Relaxed structures: Mo2SeTe3

One point defect at a time was put into Mo2SeTe3: Se vacancy; Mo vacancy (next to 6 Te); Se-on-Mo antisite (next to 3 Se and 3 Te). The perfect cell has 24 atoms. Its lattice was held, and the atoms relaxed.

A neutral Mo vacancy (next to 6 Te) in Mo2SeTe3 (P3m1), 24-atom cell, relaxed in rev-vdW-DF2 (VASP):
{"group": "P3m1", "cell": {"a": 6.951, "c": 13.793}, "sites": [["Mo", "1c", "2/3", "1/3", 0.7616], ["Mo", "3d", 0.1666, 0.3332, 0.7611], ["Mo", "3d", 0.5079, 0.0158, 0.2443], ["Se", "1a", 0, 0, 0.8771], ["Se", "3d", 0.0009, 0.5004, 0.8775], ["Te", "1a", 0, 0, 0.6267], ["Te", "1c", "2/3", "1/3", 0.1058], ["Te", "1c", "2/3", "1/3", 0.3825], ["Te", "3d", 0.1605, 0.321, 0.1163], ["Te", "3d", 0.1624, 0.3249, 0.3742], ["Te", "3d", 0.5001, 0.0001, 0.6268]]}
